Relaxed structures: GaAlNP

The amount of Mn in GaAlNP was varied, by putting it in place of one Al atom in cells of 32 and 16 atoms. In each cell the atoms and the lattice relaxed.

GaAlNP (Pmn21), relaxed in r2SCAN:
{"group": "Pmn2_1", "cell": {"a": 3.487, "b": 6.148, "c": 5.686}, "sites": [["Al", "2a", 0, 0.1271, 0.9645], ["Ga", "2a", 0, 0.4456, 0.5307], ["N", "2a", 0, 0.4256, 0.8866], ["P", "2a", 0, 0.0982, 0.3683]]}

GaAlNP (Pmn21), relaxed in HISS:
{"group": "Pmn2_1", "cell": {"a": 3.458, "b": 6.127, "c": 5.638}, "sites": [["Al", "2a", 0, 0.1282, 0.9634], ["Ga", "2a", 0, 0.4458, 0.5309], ["N", "2a", 0, 0.4265, 0.8869], ["P", "2a", 0, 0.0983, 0.3688]]}

Mn substituting for Al in GaAlNP (Pmn21), 12.5% Mn, spin-polarized, relaxed in r2SCAN:
32
Lattice="0 6.235 5.67 0 -6.2441 5.6796 6.836 -0.0045 5.6748" pbc="T T T"
P 0 0.641 2.095
Al 1.697 -0.816 2.634
Ga 0 2.804 3.016
P 1.613 -0.686 4.94
P 5.057 -0.609 4.938
N 0 -3.628 5.037
N 0 2.803 5
Mn 0 0.843 5.411
Al 0 -5.465 5.465
Al 3.327 0.812 5.493
Ga 1.696 3.48 5.842
Ga 1.715 -2.829 5.854
P 0 0.617 7.728
P 3.418 0.612 7.786
N 1.721 -2.654 7.867
N 5.131 -2.658 7.87
N 1.705 3.581 7.865
N 5.115 3.585 7.862
Al 1.699 -0.815 8.314
Al 5.139 -0.821 8.309
Ga 3.42 -3.468 8.689
Ga 0 2.743 8.678
Ga 3.416 2.772 8.684
P 5.223 -0.69 10.615
P 1.779 -0.614 10.612
N 3.395 -3.606 10.712
N 3.441 2.634 10.707
Al 3.509 0.807 11.168
Ga 5.121 -2.834 11.529
Ga 5.14 3.475 11.516
P 3.418 0.607 13.461
Al 5.137 -0.82 13.989

Mn substituting for Al in GaAlNP (Pmn21), 12.5% Mn, spin-polarized, relaxed in PBEsol:
32
Lattice="0 6.2496 5.6352 0 -6.2577 5.6437 6.7846 -0.004 5.6394" pbc="T T T"
P 0 0.654 2.078
Al 1.681 -0.821 2.62
Ga 0 2.808 3.002
P 1.54 -0.678 4.937
P 5.002 -0.625 4.906
N 0 -3.637 4.998
N 0 2.799 4.979
Al 0 -5.484 5.408
Al 3.276 0.82 5.447
Mn 0 0.877 5.369
Ga 1.699 -2.847 5.819
Ga 1.687 3.476 5.816
P 0 0.643 7.625
P 3.389 0.622 7.749
N 1.706 -2.674 7.818
N 5.092 -2.669 7.829
N 1.693 3.585 7.825
N 5.079 3.579 7.814
Al 1.677 -0.828 8.243
Al 5.103 -0.825 8.26
Ga 3.395 -3.465 8.642
Ga 0 2.761 8.627
Ga 3.39 2.789 8.638
P 1.782 -0.629 10.546
N 3.374 -3.602 10.649
P 5.245 -0.682 10.576
N 3.411 2.652 10.644
Al 3.509 0.816 11.086
Ga 5.086 -2.851 11.458
Ga 5.098 3.472 11.456
P 3.396 0.618 13.388
Al 5.108 -0.832 13.882

Mn substituting for Al in GaAlNP (Pmn21), 12.5% Mn, spin-polarized, relaxed in HSE06:
32
Lattice="0 6.2528 5.6532 0 -6.2647 5.6659 6.8276 -0.006 5.6595" pbc="T T T"
P 0 0.645 2.093
Al 1.695 -0.823 2.612
Ga 0 2.828 3.01
P 1.622 -0.712 4.919
P 5.045 -0.609 4.929
N 0 -3.642 5.031
N 0 2.837 4.986
Al 0 -5.484 5.443
Mn 0 0.858 5.381
Al 3.318 0.814 5.471
Ga 1.714 -2.854 5.847
Ga 1.694 3.493 5.827
P 0 0.613 7.732
P 3.414 0.614 7.765
N 1.703 3.588 7.845
N 5.108 3.594 7.844
N 1.719 -2.664 7.851
N 5.125 -2.671 7.852
Al 1.7 -0.821 8.287
Al 5.133 -0.829 8.271
Ga 3.417 -3.475 8.671
Ga 0 2.755 8.66
Ga 3.41 2.784 8.664
P 5.206 -0.718 10.578
P 1.783 -0.615 10.588
N 3.388 -3.621 10.688
N 3.44 2.637 10.681
Al 3.509 0.808 11.13
Ga 5.114 -2.86 11.506
Ga 5.133 3.487 11.487
P 3.413 0.608 13.424
Al 5.127 -0.827 13.947

Mn substituting for Al in GaAlNP (Pmn21), 12.5% Mn, spin-polarized, relaxed in HISS:
32
Lattice="0 6.2288 5.6229 0 -6.2416 5.6365 6.7876 -0.0064 5.6297" pbc="T T T"
P 0 0.642 2.086
Al 1.685 -0.825 2.596
Ga 0 2.816 2.991
P 1.622 -0.718 4.889
P 5.013 -0.605 4.907
N 0 -3.626 5.006
N 0 2.844 4.954
Al 0 -5.46 5.415
Al 3.299 0.816 5.445
Mn 0 0.864 5.353
Ga 1.704 -2.841 5.815
Ga 1.685 3.487 5.792
P 0 0.604 7.709
P 3.395 0.611 7.726
N 1.71 -2.657 7.808
N 5.095 -2.666 7.808
N 1.693 3.57 7.801
N 5.078 3.578 7.801
Al 1.693 -0.822 8.247
Al 5.103 -0.831 8.225
Ga 3.397 -3.468 8.622
Ga 0 2.738 8.611
Ga 3.39 2.767 8.616
P 5.166 -0.725 10.519
P 1.775 -0.612 10.537
N 3.367 -3.607 10.63
N 3.421 2.628 10.623
Al 3.489 0.809 11.075
Ga 5.084 -2.847 11.444
Ga 5.103 3.48 11.422
P 3.393 0.605 13.355
Al 5.095 -0.828 13.877

Mn substituting for Al in GaAlNP (Pmn21), 25% Mn, spin-polarized, relaxed in r2SCAN:
16
Lattice="-3.4009 0.016 -5.6188 3.4009 0.016 -5.6188 3.4009 -6.3082 0.0172" pbc="T T T"
P 3.401 -5.637 -9.072
N 1.69 -2.654 -9.053
Al 1.709 -0.806 -8.624
Ga 3.401 -3.431 -8.233
N 3.401 -3.491 -6.255
P -1.693 -0.648 -6.316
P 1.693 -0.648 -6.316
N 0 -3.634 -6.241
Mn 3.401 -5.45 -5.94
Al 0 -5.46 -5.755
Ga -1.713 -2.81 -5.441
Ga 1.713 -2.81 -5.441
P 3.401 -5.689 -3.61
N 1.711 -2.67 -3.434
Al 1.692 -0.822 -3.005
Ga 3.401 -3.533 -2.645

Mn substituting for Al in GaAlNP (Pmn21), 25% Mn, spin-polarized, relaxed in PBEsol (doubtful):
16
Lattice="-3.368 0.0215 -5.4703 3.368 0.0215 -5.4703 3.368 -6.3315 0.0228" pbc="T T T"
N 1.678 -2.678 -8.784
P 3.368 -5.66 -8.648
Al 1.75 -0.817 -8.407
Ga 3.368 -3.382 -7.988
N 0 -3.66 -6.06
P -1.648 -0.613 -6.088
P 1.648 -0.613 -6.088
Mn 3.368 -5.434 -6.016
N 3.368 -3.485 -6.048
Al 0 -5.465 -5.509
Ga -1.684 -2.826 -5.291
Ga 1.684 -2.826 -5.291
P 3.368 -5.689 -3.755
N 1.69 -2.699 -3.314
Al 1.618 -0.838 -2.936
Ga 3.368 -3.6 -2.59
